Relaxed structures: W2Se3Te

One point defect at a time was put into W2Se3Te: W-on-Se antisite (site 1 of 3); W-on-Te antisite; Te-on-W antisite (site 2 of 3). The perfect cell has 24 atoms. Its lattice was held, and the atoms relaxed.

W2Se3Te (Cm), relaxed in rVV10:
{"group": "Cm", "cell": {"a": 6.808, "b": 27.215, "c": 3.41, "beta": 120.06}, "sites": [["Se", "4b", 0.1665, 0.0615, 0.6662], ["Se", "4b", 0.1682, 0.4382, 0.6679], ["Se", "4b", 0.3335, 0.3109, 0.3338], ["Te", "4b", 0.332, 0.1792, 0.3322], ["W", "2a", 0.3331, 0.5, 0.3328], ["W", "2a", 0.3345, 0, 0.3342], ["W", "4b", 0.166, 0.2501, 0.6663]]}

A neutral W-on-Te antisite in W2Se3Te (Cm), 24-atom cell, spin-polarized, relaxed in rVV10:
24
Lattice="3.4103 0 -5.8919 3.4103 0 5.8919 1.7051 -13.6073 2.9459" pbc="T T T"
Se 3.411 -1.627 -1.978
W 3.248 -6.915 -1.879
W 5.111 -13.542 -0.995
Se 5.116 -5.261 -0.978
Te 5.118 -8.794 -0.944
W 1.707 -6.938 0.818
Se 5.113 -11.87 0.973
W 5.116 -6.859 1.019
Se 1.698 -1.621 0.961
Se 5.12 -1.627 0.959
W 3.41 -13.549 1.94
W 6.819 -13.543 1.944
Se 3.411 -8.526 1.99
Se 6.822 -8.525 1.989
Te 3.406 -4.923 1.979
Te 6.827 -4.926 1.98
Se 3.425 -11.876 3.912
Se 6.803 -11.872 3.913
Se 3.408 -1.63 3.918
W 3.574 -6.914 4.012
W 5.117 -13.567 4.894
W 5.116 -8.689 4.943
Se 5.117 -5.045 4.924
Se 5.115 -11.862 6.841

A neutral Te-on-W antisite (site 2 of 3) in W2Se3Te (Cm), 24-atom cell, relaxed in rVV10:
24
Lattice="3.4103 0 -5.8919 3.4103 0 5.8919 1.7051 -13.6073 2.9459" pbc="T T T"
W 3.411 -0.023 -3.915
W 3.132 -6.794 -1.903
Se 3.425 -1.687 -1.949
W 1.708 -0.014 -0.992
W 5.116 0.001 -0.986
Te 5.114 -8.59 -0.925
Se 5.115 -5.305 -0.924
Te 1.703 -6.829 0.496
Se 5.114 -11.927 0.985
Se 1.709 -1.682 0.978
Se 5.114 -1.684 0.972
W 5.114 -6.829 1.192
W 3.412 -0.005 1.965
Se 3.463 -8.51 2.113
Se 6.764 -8.509 2.114
Te 3.455 -4.781 2.072
Te 6.772 -4.78 2.074
Se 3.391 -11.963 3.921
Se 6.843 -11.957 3.929
Se 3.399 -1.677 3.931
W 3.687 -6.795 3.988
Te 5.113 -9.161 4.678
Se 5.113 -4.638 4.655
Se 5.12 -11.934 6.881
